Monoclinic Li3Fe4SbO8 from first principles

The starting structure is Materials Project mp-756320.

VASP relaxed the atoms and the lattice in PBE+U, with PBE PAW potentials (Li_sv, O, Fe_pv, Sb), a 520 eV cutoff, Gaussian smearing of 0.05 eV, U = 5.3 eV on Fe d and 5×5×5 k-points along the computed cell's own vectors. r2SCAN was run once at that geometry, with no U, from the same starting spins. The spins are collinear and spin–orbit coupling is left out, so no moment has an orbital part. An atom's moment is the part within a sphere round it, so the atoms' moments needn't add up to the cell's. In a test, such moments on V to Ni lay typically 0.2 to 0.4 μB from measured ordered moments. In a test, a search of spin orders like the one below ended with antiparallel spins for three in four known antiferromagnets, and with parallel ones for seven in eight ferromagnets.

Computing times, on virtual CPUs of a shared Intel Xeon server
Method | k-points | Work | Runs | Total CPU time
PBE+U (VASP) | 5×5×5 | 1 cell of 16 atoms, relaxed | 6 | 11 h
r2SCAN (VASP) | 5×5×5 | 1 cell of 16 atoms, fixed geometry | 1 | 77 min
A total includes any relaxation, mostly from another method's geometry, and further runs for band edges, spin states, other properties or references, whose cells and meshes can differ.

The PBE+U formation energy is against the pure elements, each relaxed by the same method but with no U on Fe. It includes the fitted corrections of Wang et al. (2021) that the Materials Project uses: −0.687 eV for each O and −2.256 eV for each Fe. In a test on known compounds, such values lay typically 0.05 eV per atom from measured enthalpies, and over 0.18 in one case of ten. It doesn't show whether the crystal is stable against other compounds.

Net spin moment of the 16-atom cell: PBE+U gives 0.00 μB, r2SCAN gives 0.01 μB
Formation energy: PBE+U gives −1.863 eV/atom
Volume: PBE+U gives 10.38 Å³ per atom

In PBE+U the state given has antiparallel spins that cancel, and a gap at the computed k-points. Its spins started with sizes of 5 μB on Fe. The crystal was first relaxed from a start with parallel spins, and two other patterns of signs were then tried at that geometry. The lower lay 26 meV per atom of Fe below the first state, so it was relaxed in its turn and is the one given. The first had parallel spins, with a net moment of 16.00 μB for this cell. An order that wasn't tried may lie lower. The relaxation kept the symmetry of the atoms and their starting spins. Any distortions of under 0.02 Å were then averaged out.

The crystal is monoclinic (C2/m). Its 16-atom cell in extended XYZ format, in Å:
16
Lattice="5.1757 -3.1408 -0.0095 5.1757 3.1408 -0.0095 -3.6765 0 5.1144" pbc="T T T"
Li 2.588 -1.57 -0.005
Li 2.588 1.57 -0.005
Li -1.838 0 2.557
O 6.779 0 1.221
O 2.391 -1.441 3.97
O 2.391 1.441 3.97
O -0.105 0 3.874
O 1.576 0 1.402
O 4.284 1.441 1.126
O 4.284 -1.441 1.126
O 5.099 0 3.693
Fe 0 0 0
Fe 0.75 1.57 2.552
Fe 0.75 -1.57 2.552
Fe 3.337 0 2.548
Sb 5.176 0 -0.009

Spin moments in μB, in the same order of atoms:
PBE+U: 0.00 0.00 0.00 0.00 −0.03 0.03 0.00 0.00 −0.03 0.03 0.00 3.71 3.72 −3.72 −3.71 0.00
r2SCAN: 0.00 0.00 0.00 0.00 0.05 −0.05 0.00 0.00 0.05 −0.05 0.00 −3.57 −3.62 3.62 3.56 0.00